Relaxed structures: GeSi2O6

In GeSi2O6, one Si atom in 8 was replaced by Al or Bi. All runs used one cell of 36 atoms, in which the atoms and the lattice relaxed.

Al substituting for Si in GeSi2O6 (C2), 1 in 8, spin-polarized, relaxed in r2SCAN:
36
Lattice="-0.0696 4.9627 5.5122 -0.0058 -4.9419 5.4936 8.6859 -0.0561 -0.0593" pbc="T T T"
O 3.928 0.843 1.246
Si 6.681 -1.217 1.79
Al 2.401 1.366 1.86
O 2.524 -2.104 2.45
O 6.813 0.263 2.423
O 6.179 -2.219 2.96
O 1.803 0.339 3.129
Si 6.313 1.261 3.599
Si 1.971 -1.17 3.659
O 0.534 -1.711 4.169
O 4.875 0.795 4.184
O 0.504 3.353 4.208
O 7.339 -3.736 4.824
O 7.39 1.242 4.816
O 3.02 -1.199 4.899
O 2.975 3.797 4.934
Ge 8.618 -2.736 5.424
Ge 8.629 2.281 5.442
Ge 4.284 -0.168 5.504
Ge 4.324 4.764 5.481
O 1.211 -3.681 6.073
O 5.529 -1.206 6.108
O 1.2 1.331 6.147
O 5.569 3.696 6.058
O 8.053 -1.695 6.693
O 8.058 3.283 6.743
O 3.701 0.865 6.772
Si 6.635 -1.205 7.295
Si 2.278 1.369 7.357
O 6.829 0.284 7.891
O 2.522 -1.968 7.979
O 6.155 -2.194 8.483
O 1.764 0.434 8.583
Si 6.266 1.251 9.061
Si 1.938 -1.064 9.173
O 4.828 0.718 9.572

Bi substituting for Si in GeSi2O6 (C2), 1 in 8, spin-polarized, relaxed in r2SCAN:
36
Lattice="-0.2368 5.1391 5.5189 0.2353 -4.9472 5.3494 9.0809 -0.4157 0.0023" pbc="T T T"
O 4.6 0.774 1.268
Si 7.079 -1.568 1.766
O 2.822 -2.207 2.411
O 7.152 -0.127 2.482
O 6.741 -2.673 2.899
O 2.105 0.244 3.184
Si 2.213 -1.295 3.607
Si 6.654 0.979 3.555
O 0.786 -1.929 4.023
O 5.197 0.558 4.146
O 0.626 3.335 4.198
O 7.913 -4.211 4.721
O 7.687 1.067 4.803
O 3.192 -1.371 4.932
O 2.89 4.116 5.243
Ge 8.911 -2.929 5.349
Ge 4.369 -0.175 5.477
Ge 8.93 2.055 5.488
Ge 4.521 4.672 5.565
O 7.886 -1.649 5.885
O 5.663 3.504 6.155
O 0.985 1.469 6.334
O 3.6 1.068 6.401
O 5.382 -1.16 6.458
O 8.267 3.227 6.594
O 0.719 -3.077 6.719
Bi 2.798 -3.486 6.933
Si 6.856 -1.352 7.085
Si 2.3 1.471 7.279
O 7.33 0.036 7.775
O 6.804 -2.528 8.185
O 3.188 -1.93 8.191
O 2.061 0.442 8.505
Si 6.706 0.958 8.941
Si 2.312 -1.008 9.177
O 5.266 0.353 9.372

Bi substituting for Si in GeSi2O6 (C2), 1 in 8, spin-polarized, relaxed in PBE:
36
Lattice="-0.2199 5.2119 5.6095 0.1945 -5.0456 5.4626 9.1984 -0.3651 -0.0176" pbc="T T T"
O 4.664 0.862 1.287
Si 7.135 -1.573 1.78
O 2.818 -2.302 2.479
O 7.232 -0.143 2.548
O 6.805 -2.734 2.877
O 2.119 0.202 3.207
Si 6.754 1.01 3.602
Si 2.238 -1.339 3.67
O 0.788 -1.925 4.13
O 5.296 0.596 4.239
O 0.649 3.454 4.304
O 8.037 -4.22 4.754
O 7.83 1.136 4.828
O 3.258 -1.391 4.986
O 2.929 4.331 5.327
Ge 9.005 -2.909 5.429
Ge 9.051 2.165 5.548
Ge 4.426 -0.163 5.558
Ge 4.606 4.836 5.648
O 7.906 -1.661 5.975
O 5.718 3.613 6.256
O 0.978 1.494 6.428
O 3.618 1.101 6.468
O 5.396 -1.154 6.617
O 8.351 3.329 6.672
O 0.696 -3.108 6.844
Bi 2.801 -3.534 7.131
Si 6.893 -1.388 7.22
Si 2.308 1.463 7.378
O 7.403 -0.015 7.944
O 6.841 -2.605 8.297
O 3.228 -2.042 8.5
O 2.057 0.37 8.558
Si 6.804 0.983 9.081
Si 2.318 -1.017 9.371
O 5.344 0.417 9.559
